Mg2Pt6C (Fm-3m)

Mg2Pt6C was modelled from Mg2Rh6C (Fm-3m) by replacing Rh by Pt.

Structure relaxed by r2SCAN in our DFT code. Relaxed separately: the hybrid HSE06 (our DFT code), PBEsol (our DFT code) and the machine-learned potential PET-MAD-S 1.6.

Computing times, on virtual CPUs of a shared AMD EPYC server
Method | k-points | One run
r2SCAN (our DFT code) | 8×8×8 | 41 s on 1 CPU
PBEsol (our DFT code) | 8×8×8 | 19 s on 1 CPU
SCAN+rVV10 (VASP) | 8×8×8 | not given
SCAN (VASP) | 8×8×8 | not given
HSE06 (our DFT code) | 8×8×8 | 28 s on 12 CPUs
PET-MAD-S 1.6 | n/a | under 1 s on 1 CPU
One run is the wall time to compute the 9-atom cell from scratch, at fixed geometry with those k-points, plus any analysis of its bands, orbitals and charges, which differs between methods.

The formation energy's elemental references include diamond-cubic C. HSE06 tends to make a metal's bands too wide and its moments too large, so a GGA is often nearer to measurement. The density of states is a broadened average over interpolated bands, and can be 20% or more from the value at the Fermi level itself.

Formation energy (eV/atom): r2SCAN gives −0.483, HSE06 gives −0.579, PBEsol gives −0.452, PET-MAD-S 1.6 gives −0.427
Volume per atom (Å³): r2SCAN gives 14.56, HSE06 gives 14.45, PBEsol gives 14.36, PET-MAD-S 1.6 gives 14.73
Bulk modulus (GPa): PBEsol gives 218, PET-MAD-S 1.6 gives 164
Density of states at E_F (states/eV per atom): r2SCAN gives 0.10, HSE06 gives 0.05, PBEsol gives 0.14
Shear modulus (GPa): PBEsol gives 77, PET-MAD-S 1.6 gives 53
Debye temperature from elasticity (K): PBEsol gives 304, PET-MAD-S 1.6 gives 254
Highest phonon at Γ (cm⁻¹): PBEsol gives 571, PET-MAD-S 1.6 gives 542

It has no band gap in r2SCAN, and the states at the Fermi level are mainly Pt d. It has none in HSE06 either.

At 0 K, PBEsol finds no imaginary vibration in a supercell of 72 atoms.

The crystal is cubic (Fm-3m). Its primitive cell in extended XYZ format, in Å:
9
Lattice="0 4.0317 4.0317 4.0317 0 4.0317 4.0317 4.0317 0" pbc="T T T"
C 0 0 0
Mg 2.016 2.016 2.016
Mg 6.048 6.048 6.048
Pt 2.058 4.032 4.032
Pt 6.005 4.032 4.032
Pt 4.032 2.058 4.032
Pt 4.032 6.005 4.032
Pt 4.032 4.032 2.058
Pt 4.032 4.032 6.005